Relaxed structures: Ba2CuO3

In Ba2CuO3, one Ba atom in 10 was replaced by Y or La. All runs used one cell of 30 atoms, in which the atoms and the lattice relaxed.

Y substituting for Ba in Ba2CuO3 (Immm), 1 in 10, relaxed in r2SCAN:
30
Lattice="-7.4012 4.0391 0 -5.5513 -2.0203 -6.6912 -5.5513 -2.0203 6.6912" pbc="T T T"
Cu -5.598 -1.982 -6.676
Ba -7.401 -0.001 -4.771
O -12.897 2.019 -4.759
Ba -11.14 -0.069 -4.746
O -7.401 -0.001 -2.26
Ba -9.277 -2.027 -1.97
Ba -12.956 1.999 -1.984
Ba -9.248 2.039 -1.984
O -11.299 -0.159 -1.938
O -14.606 -0.139 -1.904
O -3.504 0.158 -1.938
Cu -7.401 -0.001 -0.244
O -11.214 -1.975 -0.058
O -11.102 2.019 -0.08
O -7.432 -1.885 -0.03
Cu -14.756 -0.039 0.016
Cu -11.181 0.001 -0.016
Cu -3.622 -0.002 -0.016
O -7.371 1.884 -0.03
Ba -9.215 -1.952 1.945
Ba -5.613 -1.943 1.934
O -14.858 -0.001 1.932
O -11.118 0.046 1.928
O -3.685 -0.047 1.928
Ba -9.19 1.942 1.934
O -7.401 -0.001 2.762
Ba -11.077 0.006 4.721
O -5.748 -1.882 4.787
Y -7.401 -0.001 4.883
O -9.141 -0.047 6.634

Y substituting for Ba in Ba2CuO3 (Immm), 1 in 10, relaxed in PBEsol:
30
Lattice="-7.3353 4.0146 0 -5.5025 -2.0091 -6.5983 -5.5025 -2.0091 6.5983" pbc="T T T"
Cu -5.554 -1.984 -6.583
Ba -11.037 -0.068 -4.678
Ba -7.336 -0.001 -4.703
O -12.786 2.002 -4.674
O -7.336 -0.001 -2.214
Ba -12.839 1.984 -1.958
Ba -9.169 2.028 -1.958
Ba -9.196 -2.02 -1.946
O -11.199 -0.164 -1.928
O -14.476 -0.137 -1.897
O -3.473 0.161 -1.928
Cu -7.336 -0.001 -0.229
O -11.113 -1.976 -0.062
O -11.004 2.006 -0.074
O -7.364 -1.885 -0.03
Cu -14.621 -0.028 0.016
Cu -11.083 -0.002 -0.014
Cu -3.589 -0.001 -0.014
O -7.308 1.882 -0.03
Ba -9.137 -1.944 1.92
Ba -5.56 -1.933 1.914
O -14.724 0.001 1.924
O -11.022 0.04 1.922
O -3.651 -0.043 1.922
Ba -9.112 1.931 1.914
O -7.336 -0.001 2.688
O -5.699 -1.875 4.701
Ba -10.978 0.008 4.653
Y -7.336 -0.001 4.81
O -9.061 -0.036 6.536

Y substituting for Ba in Ba2CuO3 (Immm), 1 in 10, relaxed in HSE06:
30
Lattice="-7.3516 4.046 0 -5.5122 -2.0201 -6.752 -5.5122 -2.0201 6.752" pbc="T T T"
O -5.45 -1.997 -4.807
Ba -11.07 -0.057 -4.794
Ba -7.35 0.002 -4.842
O -7.35 0.002 -2.387
Ba -9.192 -1.995 -1.975
Ba -5.555 -2.033 -1.997
Ba -9.146 2.038 -1.997
O -14.501 -0.181 -1.888
O -11.204 -0.125 -1.924
O -3.496 0.129 -1.924
Cu -7.35 0.002 -0.208
O -11.105 -1.864 -0.056
O -3.595 1.868 -0.056
O -11.026 2.025 -0.103
Cu -11.058 -3.968 0.023
O -7.401 -1.862 -0.011
Cu -14.667 -0.067 0.023
Cu -11.09 0.036 -0.029
Cu -3.611 -0.032 -0.029
O -7.3 1.867 -0.011
Ba -5.598 -1.931 1.942
O -3.67 -0.071 1.89
O -14.763 -0.019 1.945
O -11.031 0.076 1.89
Ba -9.103 1.936 1.942
Ba -9.143 -1.959 1.958
O -7.35 0.002 2.848
Ba -11.021 -0.021 4.777
O -5.712 -1.834 4.864
Y -7.35 0.002 4.934

La substituting for Ba in Ba2CuO3 (Immm), 1 in 10, relaxed in r2SCAN:
30
Lattice="-7.4843 4.1689 0 -5.6135 -2.085 -6.4789 -5.6135 -2.085 6.4789" pbc="T T T"
Ba -11.226 0.005 -4.624
O -5.603 -2.033 -4.549
Ba -7.485 0 -4.521
O -14.814 -0.134 -1.951
Ba -9.353 -2.078 -1.879
O -11.406 -0.158 -1.948
O -3.564 0.158 -1.948
Ba -13.103 2.074 -1.881
Ba -9.351 2.094 -1.881
O -7.485 0 -1.807
O -11.388 -2.144 -0.053
O -14.808 -2.026 -0.053
O -11.227 2.084 -0.064
Cu -11.302 -4.114 -0.005
O -7.497 -2.277 -0.012
Cu -14.894 -0.057 -0.005
Cu -11.313 -0.028 -0.013
Cu -3.656 0.027 -0.013
O -7.472 2.276 -0.012
Cu -7.485 0 0.094
Ba -5.609 -2.08 1.849
Ba -9.36 2.079 1.849
Ba -9.357 -2.091 1.855
O -14.98 -0.052 1.929
O -11.241 -0.016 1.92
O -3.728 0.016 1.92
O -7.485 0 2.064
O -5.769 -1.952 4.528
Ba -11.229 -0.007 4.6
La -7.485 0 4.613

La substituting for Ba in Ba2CuO3 (Immm), 1 in 10, relaxed in PBEsol:
30
Lattice="-7.4233 4.1095 0 -5.5681 -2.0558 -6.4267 -5.5681 -2.0558 6.4267" pbc="T T T"
Ba -11.125 0.004 -4.585
O -5.557 -2.033 -4.51
Ba -7.424 -0.001 -4.499
Ba -9.282 -2.055 -1.864
Ba -5.57 -2.057 -1.875
O -14.695 -0.104 -1.932
O -11.303 -0.14 -1.944
O -3.545 0.138 -1.944
Ba -9.277 2.055 -1.875
O -7.424 -0.001 -1.836
O -11.293 -2.085 -0.06
O -14.691 -2.029 -0.06
O -11.135 2.054 -0.056
O -7.434 -2.125 -0.003
Cu -14.771 -0.022 -0.003
Cu -11.222 -0.019 -0.014
Cu -3.626 0.017 -0.014
Cu -0.076 0.02 -0.003
O -7.413 2.123 -0.003
Cu -7.424 -0.001 0.08
Ba -9.291 -2.062 1.842
Ba -5.565 -2.048 1.847
Ba -9.282 2.046 1.847
O -14.858 -0.025 1.917
O -11.147 -0.009 1.915
O -3.7 0.007 1.915
O -7.424 -0.001 2.082
O -5.721 -1.954 4.495
Ba -11.134 -0.003 4.563
La -7.424 -0.001 4.578

La substituting for Ba in Ba2CuO3 (Immm), 1 in 10, relaxed in HSE06:
30
Lattice="-7.4119 4.3023 0 -5.5747 -2.1795 -6.3709 -5.5747 -2.1795 6.3709" pbc="T T T"
O -5.547 -2.132 -4.499
Ba -11.131 -0.063 -4.548
Ba -7.424 -0.023 -4.441
O -11.376 -0.303 -1.938
O -14.727 -0.155 -1.908
O -3.473 0.258 -1.938
Ba -12.99 2.06 -1.851
Ba -9.27 2.197 -1.851
Ba -9.298 -2.134 -1.842
O -7.424 -0.023 -1.749
O -11.13 2.128 -0.102
O -7.426 -2.551 -0.019
O -11.306 -2.487 -0.047
O -14.692 -1.918 -0.047
Cu -14.784 -0.089 -0.014
Cu -11.246 -0.056 -0.008
Cu -3.603 0.011 -0.008
O -7.423 2.506 -0.019
Cu -7.424 -0.023 0.12
Ba -9.292 -2.161 1.822
Ba -12.943 2.136 1.806
Ba -9.318 2.121 1.806
O -14.876 -0.093 1.872
O -11.166 -0.092 1.93
O -3.682 0.047 1.93
O -7.424 -0.023 2.034
O -5.697 -2.07 4.463
Ba -11.125 -0.091 4.529
La -7.424 -0.023 4.535
Cu -5.64 -2.136 6.357
